Relaxed structures: In3GaTeSe3

Biaxial strain was applied to In3GaTeSe3 in the (0001) plane. Positive strain is tensile. The atoms and the rest of the lattice relaxed, so that the only stress is the imposed one.

In3GaTeSe3 (P3m1), relaxed in PBE+D3(BJ) (GPAW):
{"group": "P3m1", "cell": {"a": 4.029, "c": 33.458}, "sites": [["Ga", "1a", 0, 0, 0.333], ["Ga", "1a", 0, 0, 0.8328], ["In", "1a", 0, 0, 0.4111], ["In", "1a", 0, 0, 0.9112], ["In", "1c", "2/3", "1/3", 0.0774], ["In", "1c", "2/3", "1/3", 0.1603], ["In", "1c", "2/3", "1/3", 0.5886], ["In", "1c", "2/3", "1/3", 0.6719], ["Se", "1a", 0, 0, 0.039], ["Se", "1a", 0, 0, 0.5501], ["Se", "1a", 0, 0, 0.7102], ["Se", "1c", "2/3", "1/3", 0.3008], ["Se", "1c", "2/3", "1/3", 0.8007], ["Se", "1c", "2/3", "1/3", 0.9493], ["Te", "1a", 0, 0, 0.2065], ["Te", "1c", "2/3", "1/3", 0.4572]]}

In3GaTeSe3 (P3m1), -2.4% biaxial strain in the (0001) plane, relaxed in PBE+D3(BJ) (GPAW):
{"group": "P3m1", "cell": {"a": 3.932, "c": 33.928}, "sites": [["Ga", "1a", 0, 0, 0.3336], ["Ga", "1a", 0, 0, 0.8334], ["In", "1a", 0, 0, 0.4104], ["In", "1a", 0, 0, 0.9106], ["In", "1c", "2/3", "1/3", 0.0784], ["In", "1c", "2/3", "1/3", 0.1599], ["In", "1c", "2/3", "1/3", 0.589], ["In", "1c", "2/3", "1/3", 0.6709], ["Se", "1a", 0, 0, 0.0389], ["Se", "1a", 0, 0, 0.5494], ["Se", "1a", 0, 0, 0.7103], ["Se", "1c", "2/3", "1/3", 0.3004], ["Se", "1c", "2/3", "1/3", 0.8004], ["Se", "1c", "2/3", "1/3", 0.9499], ["Te", "1a", 0, 0, 0.207], ["Te", "1c", "2/3", "1/3", 0.4575]]}

In3GaTeSe3 (P3m1), -1.2% biaxial strain in the (0001) plane, relaxed in PBE+D3(BJ) (GPAW):
{"group": "P3m1", "cell": {"a": 3.981, "c": 33.695}, "sites": [["Ga", "1a", 0, 0, 0.3333], ["Ga", "1a", 0, 0, 0.8331], ["In", "1a", 0, 0, 0.4107], ["In", "1a", 0, 0, 0.9108], ["In", "1c", "2/3", "1/3", 0.0779], ["In", "1c", "2/3", "1/3", 0.1601], ["In", "1c", "2/3", "1/3", 0.5888], ["In", "1c", "2/3", "1/3", 0.6714], ["Se", "1a", 0, 0, 0.039], ["Se", "1a", 0, 0, 0.5498], ["Se", "1a", 0, 0, 0.7102], ["Se", "1c", "2/3", "1/3", 0.3006], ["Se", "1c", "2/3", "1/3", 0.8005], ["Se", "1c", "2/3", "1/3", 0.9496], ["Te", "1a", 0, 0, 0.2068], ["Te", "1c", "2/3", "1/3", 0.4573]]}

In3GaTeSe3 (P3m1), +1.2% biaxial strain in the (0001) plane, relaxed in PBE+D3(BJ) (GPAW):
{"group": "P3m1", "cell": {"a": 4.077, "c": 33.153}, "sites": [["Ga", "1a", 0, 0, 0.3325], ["Ga", "1a", 0, 0, 0.8324], ["In", "1a", 0, 0, 0.4113], ["In", "1a", 0, 0, 0.9116], ["In", "1c", "2/3", "1/3", 0.0769], ["In", "1c", "2/3", "1/3", 0.1606], ["In", "1c", "2/3", "1/3", 0.5884], ["In", "1c", "2/3", "1/3", 0.6725], ["Se", "1a", 0, 0, 0.039], ["Se", "1a", 0, 0, 0.5503], ["Se", "1a", 0, 0, 0.7102], ["Se", "1c", "2/3", "1/3", 0.3008], ["Se", "1c", "2/3", "1/3", 0.8009], ["Se", "1c", "2/3", "1/3", 0.9492], ["Te", "1a", 0, 0, 0.2064], ["Te", "1c", "2/3", "1/3", 0.457]]}

In3GaTeSe3 (P3m1), +2.4% biaxial strain in the (0001) plane, relaxed in PBE+D3(BJ) (GPAW):
{"group": "P3m1", "cell": {"a": 4.126, "c": 32.877}, "sites": [["Ga", "1a", 0, 0, 0.332], ["Ga", "1a", 0, 0, 0.832], ["In", "1a", 0, 0, 0.4116], ["In", "1a", 0, 0, 0.912], ["In", "1c", "2/3", "1/3", 0.0764], ["In", "1c", "2/3", "1/3", 0.1609], ["In", "1c", "2/3", "1/3", 0.5881], ["In", "1c", "2/3", "1/3", 0.6731], ["Se", "1a", 0, 0, 0.039], ["Se", "1a", 0, 0, 0.5506], ["Se", "1a", 0, 0, 0.7103], ["Se", "1c", "2/3", "1/3", 0.3009], ["Se", "1c", "2/3", "1/3", 0.801], ["Se", "1c", "2/3", "1/3", 0.949], ["Te", "1a", 0, 0, 0.2062], ["Te", "1c", "2/3", "1/3", 0.4569]]}

In3GaTeSe3 (P3m1), +2.4% biaxial strain in the (0001) plane, other dimensions held, relaxed in PBE+D3(BJ) (GPAW):
{"group": "P3m1", "cell": {"a": 4.126, "c": 33.448}, "sites": [["Ga", "1a", 0, 0, 0.3327], ["Ga", "1a", 0, 0, 0.8327], ["In", "1a", 0, 0, 0.4112], ["In", "1a", 0, 0, 0.9116], ["In", "1c", "2/3", "1/3", 0.0771], ["In", "1c", "2/3", "1/3", 0.1605], ["In", "1c", "2/3", "1/3", 0.5884], ["In", "1c", "2/3", "1/3", 0.6722], ["Se", "1a", 0, 0, 0.0402], ["Se", "1a", 0, 0, 0.5514], ["Se", "1a", 0, 0, 0.709], ["Se", "1c", "2/3", "1/3", 0.3019], ["Se", "1c", "2/3", "1/3", 0.8019], ["Se", "1c", "2/3", "1/3", 0.9482], ["Te", "1a", 0, 0, 0.2052], ["Te", "1c", "2/3", "1/3", 0.4558]]}
